Relaxed structures: AuSn4

Films of AuSn4 with (001) faces were cut to different thicknesses. Each has the bulk's composition, and bare surfaces. The in-plane lattice was held at the bulk's, and all atoms relaxed.

The (001) surface of AuSn4 (Ccce), 6.5 Å film, relaxed in PBEsol (VASP):
10
Lattice="6.7213 0.0022 0 -3.1322 5.6806 0 0 0 18.4301" pbc="T T F"
Sn 0.28 2.438 6.789
Sn 3.309 3.245 6.789
Au 0 0 7.865
Sn 4.311 1.097 8.497
Sn -0.722 4.586 8.497
Sn 0.844 1.746 9.933
Sn 2.745 3.937 9.933
Au -1.566 2.84 10.565
Sn 4.875 0.405 11.642
Sn -1.286 5.278 11.642

The (001) surface of AuSn4 (Ccce), 9.8 Å film, relaxed in PBEsol (VASP):
15
Lattice="6.7213 0.0022 0 -3.1322 5.6806 0 0 0 21.6859" pbc="T T F"
Sn 0 2.417 6.482
Sn 3.589 3.265 6.482
Au 0 0 7.741
Sn 4.311 1.256 8.565
Sn -0.721 4.427 8.565
Sn 0.779 1.755 9.745
Sn 2.81 3.928 9.745
Au -1.566 2.84 10.843
Sn 4.821 0.28 11.941
Sn -1.232 5.403 11.941
Sn 0.226 2.708 13.121
Sn 3.363 2.975 13.121
Au 0 0 13.945
Sn 4.677 1.292 15.204
Sn -1.088 4.39 15.204

The (001) surface of AuSn4 (Ccce), 13.0 Å film, relaxed in PBEsol (VASP):
20
Lattice="6.7213 0.0022 0 -3.1322 5.6806 0 0 0 24.9417" pbc="T T F"
Sn 0.249 2.415 6.63
Sn 3.34 3.268 6.63
Au 0 0 7.805
Sn 4.31 1.234 8.594
Sn -0.721 4.449 8.594
Sn 0.787 1.782 9.79
Sn 2.802 3.9 9.79
Au -1.566 2.84 10.926
Sn 4.881 0.173 11.834
Sn -1.292 5.51 11.834
Sn 0.274 2.67 13.108
Sn 3.315 3.013 13.108
Au 0 0 14.016
Sn 4.368 1.06 15.151
Sn -0.779 4.623 15.151
Sn 0.846 1.609 16.348
Sn 2.744 4.074 16.348
Au -1.566 2.84 17.136
Sn 4.906 0.428 18.312
Sn -1.317 5.255 18.312
